Relaxed structures: Hg2MgSTe2

A uniaxial stress strained Hg2MgSTe2 along [100]. Positive strain is tensile. Indices refer to the conventional cell of the ordered crystal (Imm2). On the tetragonal axes of the simpler crystal in which Mg and Hg aren't told apart, [100] is of the type <100>. The atoms and the rest of the lattice relaxed, so that the only stress is the imposed one.

Hg2MgSTe2 (Imm2), -1% uniaxial strain along [100], relaxed in PBEsol (VASP):
{"group": "Imm2", "cell": {"a": 4.422, "b": 4.475, "c": 18.45}, "sites": [["Hg", "2a", 0, 0, 0.0154], ["Hg", "2a", 0, 0, 0.3317], ["Mg", "2a", 0, 0, 0.6506], ["S", "2b", 0, 0.5, 0.0893], ["Te", "2b", 0, 0.5, 0.4234], ["Te", "2b", 0, 0.5, 0.7396]]}

Hg2MgSTe2 (Imm2), +1% uniaxial strain along [100], relaxed in PBEsol (VASP):
{"group": "Imm2", "cell": {"a": 4.473, "b": 4.511, "c": 18.155}, "sites": [["Hg", "2a", 0, 0, 0.6694], ["Hg", "2a", 0, 0, 0.9849], ["Mg", "2a", 0, 0, 0.3506], ["S", "2b", 0, 0.5, 0.4094], ["Te", "2b", 0, 0.5, 0.0756], ["Te", "2b", 0, 0.5, 0.76]]}

Hg2MgSTe2 (Imm2), +2% uniaxial strain along [100], relaxed in PBEsol (VASP):
{"group": "Imm2", "cell": {"a": 4.472, "b": 4.556, "c": 18.003}, "sites": [["Hg", "2a", 0, 0, 0.6699], ["Hg", "2a", 0, 0, 0.9851], ["Mg", "2a", 0, 0, 0.3513], ["S", "2b", 0, 0.5, 0.4088], ["Te", "2b", 0, 0.5, 0.075], ["Te", "2b", 0, 0.5, 0.7599]]}

Hg2MgSTe2 (Imm2), +2% uniaxial strain along [100], other dimensions held, relaxed in PBEsol (VASP):
{"group": "Imm2", "cell": {"a": 4.476, "b": 4.556, "c": 18.3}, "sites": [["Hg", "2a", 0, 0, 0.6697], ["Hg", "2a", 0, 0, 0.9856], ["Mg", "2a", 0, 0, 0.3507], ["S", "2b", 0, 0.5, 0.4093], ["Te", "2b", 0, 0.5, 0.0753], ["Te", "2b", 0, 0.5, 0.7594]]}
